Trigonal Ti2Rh3Cu from first principles

The starting structure is a calculated one from the Alexandria database (agm005794291).

We optimised the atoms and lattice with plane-wave r2SCAN in our DFT code, keeping the symmetry. We then ran the hybrid HSE06 (our DFT code) on the result. For comparison we relaxed it with PBEsol (our DFT code) and the machine-learned potential PET-OMat-S.

Computing times, on virtual CPUs of a shared AMD EPYC server
Method | k-points | One run
r2SCAN (our DFT code) | 9×9×3 | 48 s on 1 CPU
r2SCAN (VASP) | 9×9×3 | not given
PBEsol (our DFT code) | 9×9×3 | 33 s on 1 CPU
r2SCAN+SOC (our DFT code) | 9×9×3 | 91 s on 2 CPUs
HSE06 (our DFT code) | 9×9×3 | 61 s on 8 CPUs
HISS (our DFT code) | 9×9×3 | 76 s on 8 CPUs
PET-OMat-S | n/a | under 1 s on 1 CPU
One run is the wall time to compute the 12-atom cell from scratch, at fixed geometry with those k-points, plus any analysis of its bands, orbitals and charges, which differs between methods.

HSE06 tends to make a metal's bands too wide and its moments too large, so a GGA is often nearer to measurement. The density of states is a broadened average over interpolated bands, and can be 20% or more from the value at the Fermi level itself.

The crystal is trigonal (P-3m1). Its primitive cell in extended XYZ format, in Å:
12
Lattice="2.141 -3.7084 0 2.141 3.7084 0 0 0 10.5186" pbc="T T T"
Ti 0 0 0
Ti 0 0 5.259
Ti 2.141 -1.236 1.961
Ti 2.141 1.236 8.558
Cu 2.141 -1.236 7.046
Cu 2.141 1.236 3.473
Rh 0 0 2.566
Rh 0 0 7.952
Rh 2.141 -1.236 4.433
Rh 2.141 1.236 6.085
Rh 2.141 -1.236 9.713
Rh 2.141 1.236 0.805

At 0 K, PBEsol finds no imaginary vibration at the zone centre.

Property | Method and value
Formation energy (eV/atom) | r2SCAN gives −0.730, PBEsol gives −0.667, PET-OMat-S gives −0.647
Volume per atom (Å³) | r2SCAN gives 13.92, PBEsol gives 13.69, PET-OMat-S gives 14.25
Bulk modulus (GPa) | PBEsol gives 219, PET-OMat-S gives 185
Density of states within 0.4 eV of E_F (states/eV per atom) | r2SCAN gives 0.38, HSE06 gives 0.22, PBEsol gives 0.43
Shear modulus (GPa) | PBEsol gives 68, PET-OMat-S gives 48
Debye temperature from elasticity (K) | PBEsol gives 376, PET-OMat-S gives 317
Highest phonon at Γ (cm⁻¹) | PBEsol gives 285, PET-OMat-S gives 265

It has no band gap in r2SCAN, and the states at the Fermi level are mainly Ti d and Rh d. It has none in HSE06 or HISS either.